Orthorhombic Fe9AuSn2 from first principles

This crystal was derived from Fe9PtSn2 (Cmmm; itself made from Fe3Sn by substitution) by replacing Pt by Au.

Structure relaxed by PBEsol in the program VASP. Relaxed separately: the machine-learned potential MACE-MPA-0.

Computing times, on virtual CPUs of a shared server
Method | k-points | One run
PBEsol (VASP) | 6×6×8 | 2.8 min on 16 CPUs
MACE-MPA-0 | n/a | under 1 s on 1 CPU
One run is the wall time to compute the 12-atom cell from scratch, at fixed geometry with those k-points, plus any analysis of its bands, orbitals and charges, which differs between methods.

The density of states is a broadened average over interpolated bands, and can be 20% or more from the value at the Fermi level itself. The spins were started parallel, and another order may lie lower.

The crystal is orthorhombic (Cmmm). Its primitive cell in extended XYZ format, in Å:
12
Lattice="2.6363 0 7.9106 2.6363 0 -7.9106 0 3.7363 0" pbc="T T T"
Fe 1.305 1.868 -1.299
Fe 3.968 1.868 -1.299
Fe 2.636 0 5.285
Fe 1.318 1.868 3.955
Fe 1.318 1.868 -3.955
Fe 2.636 0 -5.285
Fe 3.968 1.868 1.299
Fe 1.305 1.868 1.299
Fe 2.636 0 0
Sn 2.636 0 -2.626
Sn 2.636 0 2.626
Au 0 0 0

Property | Method and value
Formation energy (eV/atom) | PBEsol gives 0.081, MACE-MPA-0 gives 0.123
Spin moment per atom (μB) | PBEsol gives 1.74
Volume per atom (Å³) | PBEsol gives 12.99, MACE-MPA-0 gives 13.80
Bulk modulus (GPa) | MACE-MPA-0 gives 148
Density of states within 0.4 eV of E_F (states/eV per atom) | PBEsol gives 0.77

It has no band gap in PBEsol, and the states at the Fermi level are mainly Fe d. LDA in the program GPAW has no result, as it didn't converge within the allowed steps.

At 0 K, MACE-MPA-0 finds no imaginary vibration in a supercell of 24 atoms. In PBEsol it is unstable against its elements.